Relaxed structures: Sc3In5

In Sc3In5, every Sc atom was replaced by Ti, Y or Lu. Each began in the structure of Sc3In5, and the atoms and the lattice relaxed within its symmetry.

Sc3In5 (Cmmm), relaxed in PBEsol (our DFT code):
{"group": "Cmmm", "cell": {"a": 8.806, "b": 8.902, "c": 4.461}, "sites": [["In", "2b", 0, 0.5, 0], ["In", "4e", 0.25, 0.25, 0], ["In", "4h", 0.2318, 0, 0.5], ["Sc", "2a", 0, 0, 0], ["Sc", "4j", 0, 0.2681, 0.5]]}

Sc3In5 (Cmmm), relaxed in BEEF-vdW (VASP):
{"group": "Cmmm", "cell": {"a": 8.991, "b": 9.091, "c": 4.563}, "sites": [["In", "2b", 0, 0.5, 0], ["In", "4e", 0.25, 0.25, 0], ["In", "4h", 0.2305, 0, 0.5], ["Sc", "2a", 0, 0, 0], ["Sc", "4j", 0, 0.2677, 0.5]]}

Sc3In5 (Cmmm), relaxed in r2SCAN+SOC (our DFT code):
{"group": "Cmmm", "cell": {"a": 8.886, "b": 8.98, "c": 4.509}, "sites": [["In", "2b", 0, 0.5, 0], ["In", "4e", 0.25, 0.25, 0], ["In", "4h", 0.2314, 0, 0.5], ["Sc", "2a", 0, 0, 0], ["Sc", "4j", 0, 0.269, 0.5]]}

Sc3In5 (Cmmm), relaxed in HSE06 (our DFT code):
{"group": "Cmmm", "cell": {"a": 8.938, "b": 8.966, "c": 4.518}, "sites": [["In", "2b", 0, 0.5, 0], ["In", "4e", 0.25, 0.25, 0], ["In", "4h", 0.2308, 0, 0.5], ["Sc", "2a", 0, 0, 0], ["Sc", "4j", 0, 0.2696, 0.5]]}

Ti3In5 (Cmmm), relaxed in PBEsol (our DFT code):
{"group": "Cmmm", "cell": {"a": 8.498, "b": 8.794, "c": 4.155}, "sites": [["In", "2b", 0, 0.5, 0], ["In", "4e", 0.25, 0.25, 0], ["In", "4j", 0, 0.2319, 0.5], ["Ti", "2a", 0, 0, 0], ["Ti", "4h", 0.2451, 0.5, 0.5]]}

Ti3In5 (Cmmm), relaxed in r2SCAN+SOC (our DFT code):
{"group": "Cmmm", "cell": {"a": 8.534, "b": 8.9, "c": 4.189}, "sites": [["In", "2b", 0, 0.5, 0], ["In", "4e", 0.25, 0.25, 0], ["In", "4j", 0, 0.2319, 0.5], ["Ti", "2a", 0, 0, 0], ["Ti", "4h", 0.2456, 0.5, 0.5]]}

Y3In5 (Cmmm), relaxed in PBEsol (our DFT code):
{"group": "Cmmm", "cell": {"a": 9.036, "b": 9.365, "c": 4.676}, "sites": [["In", "2b", 0, 0.5, 0], ["In", "4e", 0.25, 0.25, 0], ["In", "4h", 0.2345, 0, 0.5], ["Y", "2a", 0, 0, 0], ["Y", "4j", 0, 0.2728, 0.5]]}

Y3In5 (Cmmm), relaxed in r2SCAN+SOC (our DFT code):
{"group": "Cmmm", "cell": {"a": 9.137, "b": 9.466, "c": 4.737}, "sites": [["In", "2b", 0, 0.5, 0], ["In", "4e", 0.25, 0.25, 0], ["In", "4h", 0.234, 0, 0.5], ["Y", "2a", 0, 0, 0], ["Y", "4j", 0, 0.2741, 0.5]]}

Lu3In5 (Cmmm), relaxed in PBEsol (our DFT code):
{"group": "Cmmm", "cell": {"a": 8.963, "b": 9.142, "c": 4.598}, "sites": [["In", "2b", 0, 0.5, 0], ["In", "4e", 0.25, 0.25, 0], ["In", "4h", 0.2334, 0, 0.5], ["Lu", "2a", 0, 0, 0], ["Lu", "4j", 0, 0.2708, 0.5]]}

Lu3In5 (Cmmm), relaxed in BEEF-vdW (VASP):
{"group": "Cmmm", "cell": {"a": 9.164, "b": 9.364, "c": 4.742}, "sites": [["In", "2b", 0, 0.5, 0], ["In", "4e", 0.25, 0.25, 0], ["In", "4h", 0.2322, 0, 0.5], ["Lu", "2a", 0, 0, 0], ["Lu", "4j", 0, 0.2711, 0.5]]}

Lu3In5 (Cmmm), relaxed in r2SCAN+SOC (our DFT code):
{"group": "Cmmm", "cell": {"a": 9.038, "b": 9.214, "c": 4.64}, "sites": [["In", "2b", 0, 0.5, 0], ["In", "4e", 0.25, 0.25, 0], ["In", "4h", 0.2326, 0, 0.5], ["Lu", "2a", 0, 0, 0], ["Lu", "4j", 0, 0.272, 0.5]]}

Lu3In5 (Cmmm), relaxed in HSE06 (our DFT code):
{"group": "Cmmm", "cell": {"a": 9.15, "b": 9.237, "c": 4.681}, "sites": [["In", "2b", 0, 0.5, 0], ["In", "4e", 0.25, 0.25, 0], ["In", "4h", 0.2325, 0, 0.5], ["Lu", "2a", 0, 0, 0], ["Lu", "4j", 0, 0.2733, 0.5]]}

Lu3In5 (Cmmm), held on the lattice of Sc3In5, relaxed in r2SCAN (our DFT code):
{"group": "Cmmm", "cell": {"a": 8.896, "b": 8.981, "c": 4.509}, "sites": [["In", "2b", 0, 0.5, 0], ["In", "4e", 0.25, 0.25, 0], ["In", "4h", 0.2349, 0, 0.5], ["Lu", "2a", 0, 0, 0], ["Lu", "4j", 0, 0.2699, 0.5]]}

Lu3In5 (Cmmm), held on the lattice of Sc3In5, relaxed in PBEsol (our DFT code):
{"group": "Cmmm", "cell": {"a": 8.806, "b": 8.902, "c": 4.461}, "sites": [["In", "2b", 0, 0.5, 0], ["In", "4e", 0.25, 0.25, 0], ["In", "4h", 0.2355, 0, 0.5], ["Lu", "2a", 0, 0, 0], ["Lu", "4j", 0, 0.2688, 0.5]]}

Lu3In5 (Cmmm), held on the lattice of Sc3In5, relaxed in r2SCAN+SOC (our DFT code):
{"group": "Cmmm", "cell": {"a": 8.887, "b": 8.979, "c": 4.509}, "sites": [["In", "2b", 0, 0.5, 0], ["In", "4e", 0.25, 0.25, 0], ["In", "4h", 0.2348, 0, 0.5], ["Lu", "2a", 0, 0, 0], ["Lu", "4j", 0, 0.27, 0.5]]}
